Relaxed structures from a DFT study of C on Nb's site in LiNbO3 (R3c)

They can include metastable forms and reference structures, such as a clean host or a free molecule. Learned potentials proposed many of the starting structures, and made any amorphous part.

A periodic cell (CLi38Nb37O114, charge +1, atomic moments summing to 1.6 μB), relaxed in r2SCAN:
190
Lattice="7.7065 10.3818 4.6279 12.8441 -1.4831 -4.6279 -5.1376 11.8649 -4.6279" pbc="T T T"
Li 7.698 10.378 -9.03
O 8.563 11.906 -7.961
O 8.585 8.916 -7.938
O 6.092 10.458 -7.781
Li 10.237 8.897 -6.912
Li 5.246 8.988 -6.924
Li 7.692 13.297 -6.924
Nb 10.283 5.944 -6.236
Nb 2.604 10.381 -6.245
Nb 10.262 14.824 -6.232
O 6.851 5.768 -5.361
O 4.576 7.538 -5.36
O 9.577 7.501 -5.378
O 11.741 9.088 -5.372
O -0.88 10.209 -5.352
O 4.281 10.206 -5.35
O 12.14 11.949 -5.353
O 9.271 13.43 -5.374
O 6.822 14.516 -5.363
O 11.94 14.654 -5.356
O 11.841 17.908 -5.357
O 12.154 3.026 -5.346
O 9.303 4.571 -5.34
O 11.944 5.766 -5.343
O 1.592 9.031 -5.342
O 9.006 10.293 -5.27
C 7.71 10.384 -5.252
O 1.895 11.919 -5.348
O 4.139 13.432 -5.343
O 9.588 16.352 -5.338
O 6.988 9.306 -5.233
O 7.144 11.55 -5.227
Li 0.053 11.836 -4.654
Li 12.792 16.285 -4.656
Li 10.281 2.931 -4.606
Li 2.597 7.421 -4.629
Li 12.836 7.438 -4.624
Li 7.718 7.47 -4.638
Li 5.196 11.831 -4.641
Li 10.229 11.843 -4.636
Li 7.698 16.29 -4.623
Nb -2.4 13.391 -4.01
Nb 15.37 17.651 -4.012
Nb 10.298 -0.064 -3.898
Nb 12.832 4.441 -3.902
Nb 7.746 4.454 -3.935
Nb 0.007 8.912 -3.918
Nb 5.116 8.932 -3.892
Nb 10.264 8.862 -3.898
Nb 2.56 13.309 -3.928
Nb 7.753 13.349 -3.897
Nb 12.831 13.361 -3.906
Nb 10.299 17.802 -3.91
O 5.823 1.54 -3.056
O 6.036 4.284 -3.054
O 3.255 6.02 -3.052
O 6.164 7.564 -3.079
O 13.708 8.708 -3.058
O 16.076 10.444 -3.052
O 10.926 10.451 -3.085
O 13.824 12.001 -3.054
O 6.044 13.13 -3.079
O 0.859 13.169 -3.057
O 16.305 13.172 -3.056
O 3.256 14.877 -3.05
O 13.541 14.929 -3.06
O 0.997 16.437 -3.056
O 6.162 16.412 -3.054
O 3.47 17.612 -3.051
O 8.574 -0.196 -3.037
O 10.964 1.527 -3.024
O 3.562 3.095 -3.044
O 8.697 3.076 -3.036
O 13.839 3.084 -3.037
O 11.172 4.259 -3.018
O 8.404 5.98 -3.031
O 13.522 5.986 -3.033
O 11.237 7.527 -3.029
O 0.999 7.551 -3.035
O -1.673 8.716 -3.038
O 8.6 8.723 -3.003
O 3.474 8.752 -3.02
O 5.822 10.445 -2.991
O 0.652 10.462 -3.027
O -1.656 11.994 -3
O 3.534 11.983 -3.016
O 8.708 11.977 -3.001
O 11.171 13.196 -3.02
O -1.831 14.909 -3.049
O 8.42 14.861 -3.023
O 16.399 16.393 -3.046
O 11.307 16.454 -3.027
O 8.618 17.607 -3.034
O 13.797 17.694 -2.992
O 10.979 19.328 -3.018
Li 7.707 1.456 -2.327
Li -0.001 5.937 -2.294
Li 10.274 5.901 -2.266
Li 15.418 5.919 -2.296
Li 5.142 5.974 -2.326
Li 2.546 10.389 -2.27
Li 12.835 10.383 -2.321
Li 5.174 14.807 -2.331
Li 10.301 14.849 -2.272
Li 15.414 14.805 -2.294
Li 0.015 14.859 -2.284
Li 7.72 19.279 -2.3
Li 7.712 10.38 -2.229
Nb 5.188 3.032 -1.656
Nb 2.6 16.252 -1.656
Nb 10.273 2.909 -1.616
Nb -0.037 2.955 -1.598
Nb 2.554 7.406 -1.591
Nb 7.706 7.417 -1.598
Nb 12.866 7.409 -1.592
Nb 17.98 7.426 -1.594
Nb -0.012 11.897 -1.595
Nb 5.149 11.867 -1.591
Nb 10.275 11.86 -1.594
Nb 15.423 11.864 -1.598
Nb 7.71 16.33 -1.595
Nb 12.877 16.315 -1.596
Nb 5.155 20.792 -1.613
O 1.926 0.083 -0.772
O 4.177 1.6 -0.771
O 17.255 8.966 -0.765
O 19.524 10.498 -0.76
O 17.079 11.709 -0.751
O 1.87 17.841 -0.765
O 1.664 2.803 -0.705
O 6.819 2.792 -0.735
O 4.443 4.505 -0.738
O 9.63 4.467 -0.72
O 11.861 6.044 -0.731
O 1.571 6.052 -0.719
O 6.697 6.051 -0.746
O 4.241 7.239 -0.733
O 9.382 7.215 -0.721
O 14.53 7.243 -0.711
O 12.158 8.945 -0.734
O 1.875 8.967 -0.738
O 7.028 8.955 -0.713
O 4.13 10.522 -0.714
O 9.283 10.506 -0.709
O 14.415 10.494 -0.735
O 1.637 11.691 -0.713
O 6.814 11.693 -0.705
O 11.96 11.673 -0.743
O 4.462 13.428 -0.744
O 9.615 13.412 -0.71
O 14.73 13.422 -0.74
O 1.575 14.956 -0.742
O 6.726 14.955 -0.729
O 11.878 14.988 -0.706
O 9.397 16.138 -0.731
O 4.252 16.151 -0.737
O 7.027 17.86 -0.72
O 4.159 19.41 -0.71
O 1.661 20.562 -0.749
Li 2.55 4.472 0.022
Li 7.721 4.457 -0.014
Li 5.135 8.902 0.015
Li 10.276 8.889 0.01
Li 15.418 8.916 0.015
Li 2.568 13.348 0.028
Li 12.848 13.341 -0.014
Li 7.718 13.351 0.018
Li 5.166 17.806 0.026
Nb 5.131 5.937 0.712
Nb 10.293 5.921 0.71
Nb 2.564 10.369 0.721
Nb 7.706 10.38 0.735
Nb 12.867 10.373 0.699
Nb 5.135 14.839 0.704
Nb 10.264 14.841 0.725
O 3.456 5.75 1.591
O 5.812 7.474 1.575
O 10.967 7.453 1.596
O 3.544 9.005 1.581
O 8.702 9.011 1.59
O 13.843 9.012 1.594
O 6.019 10.202 1.585
O 11.177 10.184 1.568
O 8.392 11.93 1.594
O 6.135 13.48 1.583
O 8.603 14.664 1.607
O 5.821 16.379 1.59
Li 7.693 7.423 2.274
Li 5.117 11.867 2.334
Li 10.28 11.853 2.269

A periodic cell (CLi38Nb37O114, charge +3), relaxed in r2SCAN:
190
Lattice="7.7065 10.3818 4.6279 12.8441 -1.4831 -4.6279 -5.1376 11.8649 -4.6279" pbc="T T T"
O 8.673 9.084 -7.923
O 8.663 11.403 -7.779
O 6.039 10.549 -7.342
Li 5.083 8.816 -6.956
Li 10.399 8.861 -7.047
O 8.656 10.196 -6.992
Li 7.706 13.138 -6.942
Nb 10.298 5.973 -6.257
Nb 2.519 10.395 -6.241
Nb 10.229 14.8 -6.25
C 6.527 10.571 -6.114
O 6.82 11.678 -5.556
O 6.583 9.421 -5.507
O 12.149 3.021 -5.365
O 9.279 4.614 -5.376
O 6.836 5.788 -5.369
O 4.493 7.513 -5.382
O 9.58 7.598 -5.438
O 1.557 8.997 -5.372
O 11.731 9.088 -5.392
O -0.875 10.193 -5.368
O 1.851 11.949 -5.367
O 12.149 11.937 -5.355
O 9.22 13.373 -5.43
O 4.114 13.471 -5.367
O 6.806 14.563 -5.371
O 11.918 14.628 -5.37
O 11.861 17.9 -5.354
O 11.929 5.78 -5.333
O 4.134 10.254 -5.284
O 9.588 16.328 -5.345
Li 10.273 3.019 -4.651
Li 7.707 7.531 -4.689
Li 12.806 16.283 -4.653
Li 2.576 7.39 -4.65
Li 12.903 7.405 -4.638
Li 0.038 11.816 -4.643
Li 7.694 16.299 -4.624
Li 5.028 11.917 -4.513
Li 10.338 11.999 -4.522
Nb -2.345 13.358 -4.091
Nb 10.193 0.102 -3.998
Nb 7.748 4.481 -3.952
Nb 15.371 17.739 -4.014
Nb 12.838 4.424 -3.909
Nb 10.343 8.748 -3.882
Nb 0.038 8.901 -3.925
Nb 5.073 8.941 -3.912
Nb 2.543 13.353 -3.93
Nb 7.719 13.357 -3.931
Nb 12.844 13.385 -3.931
Nb 10.289 17.783 -3.907
O 10.897 10.426 -3.167
O 10.965 1.531 -3.057
O 5.824 1.555 -3.096
O 3.551 3.074 -3.051
O 8.704 3.095 -3.067
O 6.034 4.303 -3.07
O 8.418 5.997 -3.056
O 6.171 7.591 -3.143
O -1.656 8.697 -3.065
O 8.595 8.739 -3.141
O 13.706 8.683 -3.074
O 8.704 11.934 -3.133
O -1.541 11.982 -3.084
O 13.833 11.994 -3.055
O 6.028 13.123 -3.094
O 11.168 13.178 -3.066
O -1.888 14.866 -3.062
O 13.543 14.919 -3.057
O 6.141 16.416 -3.051
O 0.996 16.46 -3.052
O 8.59 -0.179 -3.044
O 13.813 3.042 -3.046
O 11.16 4.251 -3.042
O 3.244 5.987 -3.049
O 13.534 5.96 -3.032
O 11.256 7.436 -3.001
O 0.991 7.521 -3.038
O 3.441 8.73 -3.025
O 0.68 10.436 -3.024
O 16.093 10.43 -3.033
O 5.782 10.454 -3.017
O 3.532 12.022 -3.032
O 0.872 13.193 -3.034
O 16.307 13.168 -3.048
O 8.395 14.821 -3.03
O 3.247 14.906 -3.04
O 11.306 16.434 -3.042
O 16.407 16.494 -3.048
O 3.469 17.63 -3.045
O 8.61 17.574 -3.045
O 13.791 17.679 -3.016
O 10.946 19.33 -3.026
Li 7.694 10.37 -2.39
Li 12.805 10.36 -2.361
Li 7.691 1.494 -2.315
Li -0.01 5.912 -2.303
Li 15.431 5.903 -2.313
Li 5.143 5.999 -2.348
Li 2.561 10.391 -2.279
Li 5.154 14.8 -2.322
Li 10.29 14.828 -2.278
Li 0.002 14.874 -2.294
Li 15.439 14.852 -2.322
Li 7.72 19.265 -2.328
Li 10.267 5.871 -2.248
Nb 5.197 3.053 -1.693
Nb 15.354 11.877 -1.652
Nb -0.022 2.945 -1.591
Nb 10.264 2.949 -1.616
Nb 2.547 7.396 -1.597
Nb 7.71 7.43 -1.636
Nb 12.899 7.387 -1.58
Nb 17.984 7.4 -1.608
Nb 10.251 11.841 -1.638
Nb 0.002 11.902 -1.607
Nb 5.141 11.865 -1.588
Nb 2.606 16.29 -1.642
Nb 7.688 16.323 -1.589
Nb 12.853 16.306 -1.589
Nb 5.175 20.753 -1.646
O 1.966 0.105 -0.86
O 4.227 1.584 -0.786
O 6.695 6.082 -0.768
O 12.175 8.937 -0.774
O 7.02 8.968 -0.763
O 9.274 10.492 -0.751
O 14.44 10.491 -0.753
O 11.948 11.649 -0.803
O 6.816 2.818 -0.75
O 4.441 4.497 -0.738
O 9.61 4.498 -0.733
O 1.554 6.04 -0.721
O 11.873 6.035 -0.72
O 4.235 7.231 -0.737
O 9.378 7.233 -0.748
O 14.564 7.223 -0.716
O 1.889 8.95 -0.727
O 17.336 8.929 -0.665
O 4.124 10.516 -0.716
O 19.562 10.467 -0.674
O 1.645 11.684 -0.709
O 6.811 11.705 -0.722
O 17.079 11.694 -0.71
O 4.458 13.431 -0.737
O 9.6 13.38 -0.742
O 14.733 13.415 -0.747
O 6.71 14.944 -0.716
O 1.572 14.98 -0.739
O 11.865 14.959 -0.717
O 9.38 16.11 -0.738
O 4.237 16.161 -0.713
O 7.014 17.844 -0.724
O 1.888 17.881 -0.709
O 4.154 19.433 -0.741
O 1.69 20.614 -0.738
O 1.627 2.769 -0.648
Li 2.55 4.456 0.01
Li 7.706 4.486 -0.011
Li 5.135 8.898 -0.008
Li 10.286 8.896 -0.015
Li 15.423 8.881 0.023
Li 7.714 13.337 0.018
Li 12.831 13.326 -0.041
Li 2.578 13.354 -0.011
Li 5.147 17.83 0.013
Nb 5.119 5.936 0.701
Nb 10.29 5.925 0.7
Nb 2.567 10.37 0.717
Nb 7.697 10.367 0.694
Nb 12.851 10.387 0.669
Nb 5.145 14.825 0.715
Nb 10.256 14.824 0.715
O 11.174 10.185 1.515
O 3.446 5.718 1.585
O 5.811 7.47 1.585
O 10.981 7.468 1.561
O 3.554 9.019 1.609
O 8.701 9.018 1.561
O 13.829 9.015 1.557
O 6.022 10.188 1.58
O 8.361 11.914 1.595
O 6.111 13.464 1.62
O 8.596 14.627 1.609
O 5.796 16.383 1.609
Li 10.266 11.812 2.193
Li 7.715 7.436 2.256
Li 5.133 11.841 2.266
Li 7.823 10.376 4.464

A periodic cell (CLi38Nb37O114, atomic moments summing to 0.8 μB), relaxed in r2SCAN:
190
Lattice="7.7065 10.3818 4.6279 12.8441 -1.4831 -4.6279 -5.1376 11.8649 -4.6279" pbc="T T T"
Li 7.703 10.372 -8.937
O 8.564 11.917 -7.954
O 8.478 8.927 -7.779
O 6.051 10.464 -7.773
Li 5.252 8.949 -6.947
Li 10.174 8.925 -6.93
Li 7.694 13.314 -6.932
Nb 10.262 5.945 -6.249
Nb 2.599 10.383 -6.241
Nb 10.272 14.824 -6.236
O 12.158 3.022 -5.353
O 6.855 5.772 -5.357
O 11.945 5.756 -5.357
O 4.574 7.544 -5.356
O 9.584 7.493 -5.351
O 1.592 9.022 -5.352
O 11.742 9.088 -5.364
O -0.877 10.192 -5.363
O 1.89 11.911 -5.358
O 12.132 11.942 -5.365
O 9.271 13.436 -5.375
O 6.822 14.515 -5.367
O 9.587 16.355 -5.352
O 11.841 17.912 -5.358
O 9.3 4.563 -5.343
O 4.278 10.207 -5.346
O 4.137 13.426 -5.35
O 11.942 14.668 -5.349
O 6.988 9.311 -5.195
O 9.009 10.294 -5.227
C 7.712 10.383 -5.23
O 7.149 11.552 -5.228
Li 0.051 11.828 -4.66
Li 10.28 2.934 -4.615
Li 2.598 7.423 -4.632
Li 12.825 7.432 -4.634
Li 7.721 7.474 -4.64
Li 5.191 11.827 -4.631
Li 10.23 11.85 -4.631
Li 7.701 16.286 -4.628
Li 12.868 16.334 -4.617
Nb -2.405 13.382 -4.018
Nb 10.28 -0.056 -3.905
Nb 12.826 4.447 -3.917
Nb 7.744 4.45 -3.941
Nb -0.001 8.911 -3.922
Nb 5.114 8.931 -3.892
Nb 10.266 8.86 -3.893
Nb 2.565 13.326 -3.911
Nb 7.751 13.349 -3.896
Nb 12.84 13.357 -3.918
Nb 10.297 17.793 -3.909
Nb 15.46 17.847 -3.906
O 5.824 1.536 -3.058
O 3.568 3.094 -3.052
O 6.034 4.282 -3.057
O 3.262 6.024 -3.054
O 6.16 7.561 -3.075
O 13.709 8.707 -3.058
O 10.931 10.447 -3.077
O 16.076 10.439 -3.056
O 13.821 11.988 -3.061
O 6.042 13.131 -3.08
O 0.852 13.16 -3.062
O 16.302 13.171 -3.062
O -1.828 14.9 -3.051
O 3.25 14.861 -3.056
O 0.995 16.427 -3.06
O 6.159 16.405 -3.059
O 3.47 17.589 -3.062
O 8.555 -0.193 -3.047
O 10.962 1.535 -3.032
O 8.691 3.069 -3.039
O 13.841 3.093 -3.044
O 11.171 4.258 -3.026
O 8.401 5.973 -3.028
O 13.522 5.989 -3.043
O 11.237 7.523 -3.027
O 1.003 7.55 -3.043
O -1.665 8.727 -3.028
O 8.605 8.718 -2.989
O 3.471 8.756 -3.021
O 5.823 10.442 -2.987
O 0.653 10.457 -3.032
O -1.657 11.989 -3.003
O 3.539 11.975 -3.018
O 8.702 11.98 -2.997
O 11.168 13.181 -3.033
O 8.422 14.86 -3.029
O 13.541 14.895 -3.04
O 11.28 16.441 -3.026
O 16.438 16.412 -3.042
O 8.61 17.607 -3.039
O 13.752 17.631 -3.022
O 10.975 19.323 -3.024
Li 7.698 1.451 -2.318
Li 0.005 5.938 -2.288
Li 10.274 5.897 -2.272
Li 15.417 5.92 -2.299
Li 5.143 5.969 -2.327
Li 2.542 10.392 -2.276
Li 12.836 10.377 -2.317
Li 0.026 14.847 -2.289
Li 5.145 14.816 -2.322
Li 10.313 14.842 -2.273
Li 15.43 14.832 -2.326
Li 7.717 19.28 -2.303
Li 7.71 10.381 -2.223
Nb 5.187 3.024 -1.662
Nb 10.271 2.901 -1.624
Nb -0.04 2.954 -1.613
Nb 2.556 7.406 -1.594
Nb 7.703 7.413 -1.595
Nb 12.866 7.404 -1.594
Nb 17.986 7.424 -1.591
Nb -0.015 11.891 -1.604
Nb 5.144 11.862 -1.591
Nb 10.28 11.863 -1.597
Nb 15.41 11.865 -1.605
Nb 2.564 16.318 -1.603
Nb 7.704 16.33 -1.597
Nb 12.898 16.341 -1.624
Nb 5.135 20.749 -1.607
O 1.93 0.051 -0.755
O 4.177 1.596 -0.775
O 17.251 8.963 -0.772
O 19.515 10.506 -0.765
O 17.072 11.712 -0.764
O 1.874 17.831 -0.757
O 4.153 19.354 -0.779
O 1.662 2.79 -0.709
O 6.819 2.786 -0.742
O 4.445 4.499 -0.74
O 9.63 4.462 -0.731
O 1.573 6.049 -0.73
O 6.697 6.04 -0.746
O 11.864 6.035 -0.738
O 4.241 7.238 -0.734
O 9.379 7.208 -0.723
O 14.527 7.241 -0.716
O 7.021 8.948 -0.709
O 12.158 8.944 -0.742
O 1.872 8.964 -0.74
O 4.13 10.516 -0.713
O 9.283 10.505 -0.714
O 14.411 10.493 -0.741
O 1.634 11.686 -0.718
O 6.814 11.688 -0.707
O 11.959 11.678 -0.741
O 4.459 13.416 -0.742
O 9.615 13.414 -0.717
O 14.723 13.421 -0.74
O 1.564 14.94 -0.746
O 6.73 14.947 -0.737
O 11.87 15.006 -0.723
O 4.26 16.131 -0.739
O 9.388 16.145 -0.729
O 7.013 17.851 -0.718
O 1.669 20.57 -0.737
Li 7.726 4.441 0.011
Li 2.559 4.473 0.019
Li 5.13 8.901 0.021
Li 10.279 8.886 0.013
Li 15.408 8.91 0.013
Li 2.564 13.35 0.01
Li 7.719 13.351 0.014
Li 12.842 13.356 -0.025
Li 5.125 17.793 0.011
Nb 5.139 5.932 0.71
Nb 10.288 5.912 0.703
Nb 2.564 10.365 0.72
Nb 7.707 10.376 0.733
Nb 12.855 10.367 0.703
Nb 5.131 14.847 0.697
Nb 10.28 14.849 0.71
O 3.456 5.745 1.581
O 10.975 7.449 1.569
O 5.815 7.468 1.583
O 3.549 9.003 1.579
O 8.702 9.004 1.581
O 13.838 9.005 1.587
O 6.02 10.198 1.584
O 11.173 10.184 1.564
O 8.398 11.922 1.592
O 6.142 13.478 1.571
O 8.618 14.66 1.596
O 5.83 16.369 1.589
Li 7.706 7.402 2.34
Li 10.287 11.834 2.263
Li 5.118 11.867 2.331

A periodic cell (CLi38Nb37O114, charge +2, atomic moments summing to 0.8 μB), relaxed in r2SCAN:
190
Lattice="7.7065 10.3818 4.6279 12.8441 -1.4831 -4.6279 -5.1376 11.8649 -4.6279" pbc="T T T"
Li 7.773 10.259 -9.073
O 8.449 8.873 -7.794
O 6.152 10.594 -7.361
O 8.929 11.583 -7.296
Li 5.159 8.817 -6.983
Li 10.195 9 -7.033
Li 7.702 13.263 -6.878
Nb 10.291 5.984 -6.27
Nb 2.531 10.376 -6.23
O 9.271 10.861 -6.226
Nb 10.26 14.829 -6.246
C 6.549 10.622 -6.098
O 6.63 9.476 -5.508
O 6.758 11.74 -5.522
O 9.301 4.601 -5.351
O 6.847 5.788 -5.359
O 4.522 7.528 -5.369
O 9.579 7.567 -5.398
O 1.561 8.992 -5.359
O 11.744 9.069 -5.374
O -0.886 10.173 -5.367
O 1.87 11.934 -5.366
O 12.139 11.919 -5.366
O 4.122 13.465 -5.363
O 9.237 13.48 -5.364
O 6.81 14.571 -5.358
O 11.945 14.64 -5.356
O 12.181 3 -5.348
O 11.938 5.761 -5.338
O 4.158 10.254 -5.277
O 9.601 16.363 -5.35
O 11.859 17.907 -5.344
Li 7.717 7.514 -4.652
Li 10.301 3.021 -4.643
Li 2.585 7.397 -4.636
Li 12.902 7.395 -4.638
Li 0.058 11.796 -4.647
Li 10.268 11.95 -4.594
Li 7.705 16.307 -4.617
Li 12.871 16.32 -4.627
Li 5.022 11.921 -4.492
Nb -2.275 13.368 -4.115
Nb 10.2 0.125 -4.005
Nb 7.785 4.481 -3.964
Nb 12.842 4.441 -3.906
Nb 10.347 8.75 -3.875
Nb 0.019 8.9 -3.907
Nb 5.084 8.954 -3.911
Nb 2.555 13.358 -3.911
Nb 7.713 13.367 -3.904
Nb 12.838 13.375 -3.944
Nb 10.296 17.775 -3.889
Nb 15.443 17.785 -3.91
O 5.833 1.554 -3.102
O 10.967 1.564 -3.054
O 3.579 3.085 -3.064
O 8.703 3.091 -3.051
O 6.05 4.316 -3.075
O 3.258 6.008 -3.06
O 6.189 7.603 -3.146
O 8.599 8.74 -3.121
O 13.7 8.686 -3.062
O 10.898 10.424 -3.15
O 8.692 11.938 -3.116
O -1.463 11.952 -3.15
O 6.023 13.147 -3.061
O 11.166 13.16 -3.07
O -1.852 14.879 -3.054
O 3.261 14.888 -3.055
O 1.006 16.438 -3.075
O 3.478 17.597 -3.057
O 8.616 -0.196 -3.033
O 13.835 3.061 -3.036
O 11.173 4.263 -3.035
O 8.424 5.997 -3.046
O 13.541 5.973 -3.021
O 11.255 7.442 -2.981
O 0.995 7.523 -3.034
O -1.671 8.731 -3.034
O 3.46 8.74 -3.019
O 0.714 10.418 -3.026
O 16.091 10.425 -3.035
O 5.801 10.459 -3.007
O 3.549 12.01 -3.024
O 13.835 11.976 -3.044
O 0.888 13.192 -3.028
O 16.323 13.158 -3.038
O 8.397 14.828 -3.003
O 13.54 14.872 -3.034
O 6.15 16.416 -3.039
O 11.275 16.415 -3.024
O 16.443 16.386 -3.046
O 8.608 17.585 -3.03
O 13.728 17.592 -3.044
O 10.967 19.324 -3.011
Li 5.153 6.026 -2.362
Li 7.701 10.375 -2.375
Li 7.699 1.468 -2.294
Li 0.012 5.898 -2.294
Li 15.446 5.916 -2.297
Li 2.569 10.397 -2.272
Li 12.8 10.356 -2.345
Li 5.133 14.818 -2.297
Li 10.312 14.818 -2.268
Li 15.445 14.829 -2.34
Li 0.029 14.857 -2.288
Li 7.703 19.274 -2.307
Li 10.278 5.869 -2.227
Nb 5.234 3.082 -1.722
Nb 15.337 11.865 -1.656
Nb -0.011 2.916 -1.572
Nb 10.264 2.947 -1.602
Nb 2.56 7.391 -1.597
Nb 7.72 7.437 -1.629
Nb 12.908 7.395 -1.562
Nb 18.011 7.39 -1.592
Nb 10.257 11.84 -1.641
Nb -0.011 11.881 -1.615
Nb 5.15 11.865 -1.576
Nb 2.588 16.306 -1.605
Nb 7.691 16.323 -1.577
Nb 12.881 16.332 -1.606
Nb 5.13 20.742 -1.594
O 4.246 1.58 -0.815
O 6.827 2.805 -0.753
O 6.706 6.083 -0.776
O 11.947 11.641 -0.792
O 1.874 17.828 -0.776
O 4.156 19.347 -0.782
O 1.9 0.04 -0.676
O 1.667 2.739 -0.651
O 4.454 4.498 -0.744
O 9.62 4.505 -0.735
O 1.576 6.038 -0.718
O 11.88 6.04 -0.709
O 4.252 7.237 -0.746
O 9.382 7.233 -0.739
O 14.56 7.247 -0.694
O 1.89 8.941 -0.72
O 12.17 8.942 -0.743
O 17.366 8.934 -0.657
O 7.028 8.968 -0.749
O 4.132 10.51 -0.711
O 9.28 10.491 -0.741
O 14.447 10.488 -0.729
O 1.645 11.67 -0.72
O 6.82 11.704 -0.705
O 17.099 11.69 -0.721
O 4.465 13.412 -0.715
O 9.613 13.383 -0.743
O 14.745 13.41 -0.744
O 1.567 14.94 -0.742
O 6.73 14.933 -0.701
O 11.868 14.973 -0.733
O 4.256 16.119 -0.717
O 9.383 16.123 -0.723
O 7.005 17.835 -0.702
O 1.69 20.568 -0.724
O 19.633 10.446 -0.592
Li 12.836 13.337 -0.069
Li 2.556 4.452 0.019
Li 7.726 4.474 0.02
Li 5.138 8.895 0.009
Li 10.281 8.891 0.019
Li 15.44 8.886 0.042
Li 2.577 13.344 -0.027
Li 7.738 13.332 0.035
Li 5.123 17.776 0.005
Nb 5.143 5.929 0.698
Nb 10.295 5.928 0.715
Nb 2.564 10.361 0.718
Nb 7.705 10.366 0.71
Nb 12.833 10.383 0.698
Nb 5.159 14.823 0.729
Nb 10.279 14.834 0.703
O 3.467 5.739 1.58
O 5.821 7.47 1.579
O 10.971 7.471 1.573
O 3.555 9.023 1.611
O 8.707 9.014 1.584
O 13.83 9.019 1.576
O 6.029 10.195 1.587
O 11.169 10.204 1.584
O 8.391 11.906 1.605
O 6.133 13.446 1.641
O 8.634 14.611 1.619
O 5.838 16.363 1.617
Li 10.282 11.857 2.19
Li 7.719 7.388 2.33
Li 5.109 11.828 2.252

A periodic cell (CLi16Nb15O48, charge +2, atomic moments summing to 0.8 μB), relaxed in r2SCAN:
80
Lattice="-5.1376 -8.8986 0 -10.2753 0 0 -5.1376 -2.9662 -9.2559" pbc="T T T"
Li -12.782 -7.36 -9.211
Li -7.698 -7.385 -9.195
Li -10.13 -3.087 -9.209
Li -15.286 -3.071 -9.049
Nb -17.661 -10.358 -8.697
Nb -12.817 -10.302 -8.55
Nb -10.237 -5.957 -8.516
Nb -15.35 -5.947 -8.52
O -14.643 -4.493 -7.761
O -14.362 -7.364 -7.66
O -9.252 -7.338 -7.651
O -6.8 -6.165 -7.651
O -11.743 -2.87 -7.713
O -14.417 -10.594 -7.612
O -17.21 -8.873 -7.633
O -12.111 -8.843 -7.621
O -11.922 -6.132 -7.643
O -9.559 -4.436 -7.597
O -9.102 -10.634 -7.419
O -6.638 -2.789 -7.309
Li -7.67 -4.574 -6.981
Li -12.875 -4.415 -6.999
Li -10.238 -8.954 -6.886
Li -15.339 -8.899 -6.852
O -14.011 -2.502 -6.336
Nb -12.852 -7.384 -6.224
Nb -7.662 -7.426 -6.239
Nb -10.295 -2.965 -6.197
C -6.279 -2.741 -6.034
O -11.267 -10.519 -5.459
O -8.74 -8.788 -5.374
O -8.294 -5.851 -5.352
O -13.516 -5.788 -5.356
O -6.201 -3.899 -5.437
O -16.098 -10.307 -5.349
O -13.844 -8.735 -5.322
O -16.297 -7.577 -5.301
O -11.18 -7.648 -5.316
O -11.372 -4.301 -5.336
O -8.689 -3.13 -5.226
Li -10.198 -5.963 -4.756
Li -7.673 -10.282 -4.571
Li -15.354 -5.861 -4.627
Li -12.955 -10.324 -4.474
Nb -15.4 -8.883 -3.889
Nb -10.229 -8.891 -3.899
Nb -7.684 -4.439 -3.895
Nb -12.743 -4.622 -3.814
O -6.652 -5.793 -3.051
O -4.206 -4.657 -3.055
O -12.182 -2.955 -3.101
O -4.117 -1.412 -3.091
O -11.914 -9.147 -3.032
O -6.807 -9.101 -3.024
O -14.698 -7.365 -2.989
O -9.522 -7.421 -3.014
O -9.39 -4.674 -3.048
O -7.026 -2.951 -2.96
O -9.258 -1.335 -3.01
O -11.825 -5.964 -2.946
Li -12.847 -7.564 -2.344
Li -7.63 -7.465 -2.33
Li -5.1 -2.996 -2.337
Li -10.248 -2.932 -2.32
Nb -5.094 -5.972 -1.556
Nb -10.152 -5.895 -1.608
Nb -7.676 -1.513 -1.554
Nb -2.54 -1.519 -1.602
O -8.696 -2.91 -0.767
O -13.462 -8.833 -0.682
O -11.057 -7.393 -0.736
O -8.487 -6.114 -0.682
O -10.975 -4.503 -0.728
O -5.78 -4.441 -0.7
O -3.557 -2.858 -0.717
O -11.155 -1.758 -0.743
O -6.008 -1.694 -0.678
O -8.269 -8.88 -0.637
O -6.018 -7.348 -0.595
O -13.688 -6.15 -0.647
